Relaxed structures: CuCNS

Biaxial strain was applied to CuCNS in the (10-10) plane. Positive strain is tensile. The atoms and the rest of the lattice relaxed, so that the only stress is the imposed one.

CuCNS (R3m), relaxed in HSE06 (VASP):
{"group": "R3m", "cell": {"a": 3.897, "c": 16.427}, "sites": [["C", "3a", 0, 0, 0.8124], ["Cu", "3a", 0, 0, 0.0007], ["N", "3a", 0, 0, 0.8831], ["S", "3a", 0, 0, 0.7115]]}

CuCNS (R3m), relaxed in PBEsol (Quantum ESPRESSO):
{"group": "R3m", "cell": {"a": 3.751, "c": 16.303}, "sites": [["C", "3a", 0, 0, 0.8128], ["Cu", "3a", 0, 0, 0.9991], ["N", "3a", 0, 0, 0.8849], ["S", "3a", 0, 0, 0.7109]]}

CuCNS (R3m), relaxed in WC (SIESTA):
{"group": "R3m", "cell": {"a": 3.783, "c": 16.467}, "sites": [["C", "3a", 0, 0, 0.1872], ["Cu", "3a", 0, 0, 0.0012], ["N", "3a", 0, 0, 0.1144], ["S", "3a", 0, 0, 0.2895]]}

CuCNS (R3m), -1% biaxial strain in the (10-10) plane, relaxed in HSE06 (VASP):
{"group": "Cm", "cell": {"a": 6.829, "b": 3.864, "c": 5.868, "beta": 112.57}, "sites": [["C", "2a", 0.3123, 0.5, 0.4364], ["Cu", "2a", 0.0006, 0, 0.0051], ["N", "2a", 0.3827, 0.5, 0.6504], ["S", "2a", 0.2121, 0.5, 0.1313]]}

CuCNS (R3m), -1% biaxial strain in the (10-10) plane, relaxed in PBEsol (Quantum ESPRESSO):
{"group": "Cm", "cell": {"a": 6.58, "b": 3.713, "c": 5.797, "beta": 111.89}, "sites": [["C", "2a", 0.3126, 0.5, 0.4374], ["Cu", "2a", 0.499, 0.5, 0.0007], ["N", "2a", 0.3844, 0.5, 0.6557], ["S", "2a", 0.2117, 0.5, 0.1293]]}

CuCNS (R3m), -1% biaxial strain in the (10-10) plane, relaxed in r2SCAN (VASP):
{"group": "Cm", "cell": {"a": 6.636, "b": 3.749, "c": 5.831, "beta": 112.02}, "sites": [["C", "2a", 0.3126, 0.5, 0.4373], ["Cu", "2a", 0.499, 0.5, 0.0006], ["N", "2a", 0.3835, 0.5, 0.6534], ["S", "2a", 0.2126, 0.5, 0.1318]]}

CuCNS (R3m), -1% biaxial strain in the (10-10) plane, relaxed in WC (SIESTA):
{"group": "Cm", "cell": {"a": 6.639, "b": 3.744, "c": 5.858, "beta": 111.95}, "sites": [["C", "2a", 0.3127, 0.5, 0.4376], ["Cu", "2a", 0.4986, 0.5, 0.9996], ["N", "2a", 0.3848, 0.5, 0.6579], ["S", "2a", 0.2116, 0.5, 0.128]]}

CuCNS (R3m), -2% biaxial strain in the (10-10) plane, relaxed in HSE06 (VASP):
{"group": "Cm", "cell": {"a": 6.923, "b": 3.825, "c": 5.819, "beta": 112.8}, "sites": [["C", "2a", 0.312, 0.5, 0.4355], ["Cu", "2a", 0.0007, 0, 0.0083], ["N", "2a", 0.3818, 0.5, 0.6515], ["S", "2a", 0.2132, 0.5, 0.1279]]}

CuCNS (R3m), -2% biaxial strain in the (10-10) plane, relaxed in PBEsol (Quantum ESPRESSO):
{"group": "Cm", "cell": {"a": 6.666, "b": 3.676, "c": 5.748, "beta": 112.12}, "sites": [["C", "2a", 0.3124, 0.5, 0.4364], ["Cu", "2a", 0.4989, 0.5, 0.0041], ["N", "2a", 0.3837, 0.5, 0.6566], ["S", "2a", 0.2127, 0.5, 0.1259]]}

CuCNS (R3m), -2% biaxial strain in the (10-10) plane, relaxed in r2SCAN (VASP):
{"group": "Cm", "cell": {"a": 6.722, "b": 3.711, "c": 5.785, "beta": 112.34}, "sites": [["C", "2a", 0.3126, 0.5, 0.4363], ["Cu", "2a", 0.4986, 0.5, 0.0041], ["N", "2a", 0.3828, 0.5, 0.6544], ["S", "2a", 0.2137, 0.5, 0.1283]]}

CuCNS (R3m), -2% biaxial strain in the (10-10) plane, relaxed in WC (SIESTA):
{"group": "Cm", "cell": {"a": 6.734, "b": 3.706, "c": 5.812, "beta": 112.26}, "sites": [["C", "2a", 0.3126, 0.5, 0.4366], ["Cu", "2a", 0.4985, 0.5, 0.0031], ["N", "2a", 0.3838, 0.5, 0.6588], ["S", "2a", 0.2129, 0.5, 0.1246]]}

CuCNS (R3m), -3% biaxial strain in the (10-10) plane, relaxed in HSE06 (VASP):
{"group": "Cm", "cell": {"a": 7.004, "b": 3.786, "c": 5.775, "beta": 113.18}, "sites": [["C", "2a", 0.312, 0.5, 0.4345], ["Cu", "2a", 0.0006, 0, 0.0117], ["N", "2a", 0.3808, 0.5, 0.6526], ["S", "2a", 0.2143, 0.5, 0.1243]]}

CuCNS (R3m), -3% biaxial strain in the (10-10) plane, relaxed in PBEsol (Quantum ESPRESSO):
{"group": "Cm", "cell": {"a": 6.755, "b": 3.638, "c": 5.706, "beta": 112.53}, "sites": [["C", "2a", 0.3123, 0.5, 0.4354], ["Cu", "2a", 0.4988, 0.5, 0.0077], ["N", "2a", 0.3824, 0.5, 0.6576], ["S", "2a", 0.2142, 0.5, 0.1225]]}

CuCNS (R3m), -3% biaxial strain in the (10-10) plane, relaxed in r2SCAN (VASP):
{"group": "Cm", "cell": {"a": 6.813, "b": 3.673, "c": 5.748, "beta": 112.87}, "sites": [["C", "2a", 0.3126, 0.5, 0.4352], ["Cu", "2a", 0.4986, 0.5, 0.0078], ["N", "2a", 0.3811, 0.5, 0.6553], ["S", "2a", 0.2154, 0.5, 0.1248]]}

CuCNS (R3m), -3% biaxial strain in the (10-10) plane, relaxed in WC (SIESTA):
{"group": "Cm", "cell": {"a": 6.831, "b": 3.668, "c": 5.777, "beta": 112.85}, "sites": [["C", "2a", 0.3126, 0.5, 0.4355], ["Cu", "2a", 0.4985, 0.5, 0.0067], ["N", "2a", 0.3819, 0.5, 0.6598], ["S", "2a", 0.2147, 0.5, 0.1211]]}

CuCNS (R3m), -3% biaxial strain in the (10-10) plane, other dimensions held, relaxed in HSE06 (VASP):
{"group": "Cm", "cell": {"a": 6.761, "b": 3.786, "c": 5.768, "beta": 113.0}, "sites": [["C", "2a", 0.3121, 0.5, 0.4349], ["Cu", "2a", 0.0014, 0, 0.0101], ["N", "2a", 0.3821, 0.5, 0.6528], ["S", "2a", 0.2121, 0.5, 0.1253]]}

CuCNS (R3m), -3% biaxial strain in the (10-10) plane, other dimensions held, relaxed in PBEsol (Quantum ESPRESSO):
{"group": "Cm", "cell": {"a": 6.496, "b": 3.638, "c": 5.699, "beta": 112.33}, "sites": [["C", "2a", 0.3123, 0.5, 0.4358], ["Cu", "2a", 0.0001, 0, 0.0056], ["N", "2a", 0.3834, 0.5, 0.6578], ["S", "2a", 0.2118, 0.5, 0.1239]]}

CuCNS (R3m), -3% biaxial strain in the (10-10) plane, other dimensions held, relaxed in r2SCAN (VASP):
{"group": "Cm", "cell": {"a": 6.558, "b": 3.673, "c": 5.73, "beta": 112.43}, "sites": [["C", "2a", 0.3124, 0.5, 0.4357], ["Cu", "2a", 0, 0, 0.0057], ["N", "2a", 0.3827, 0.5, 0.6556], ["S", "2a", 0.2126, 0.5, 0.1262]]}

CuCNS (R3m), -3% biaxial strain in the (10-10) plane, other dimensions held, relaxed in WC (SIESTA):
{"group": "Cm", "cell": {"a": 6.55, "b": 3.668, "c": 5.755, "beta": 112.3}, "sites": [["C", "2a", 0.3124, 0.5, 0.436], ["Cu", "2a", 0.4998, 0.5, 0.0045], ["N", "2a", 0.384, 0.5, 0.6599], ["S", "2a", 0.2115, 0.5, 0.1227]]}
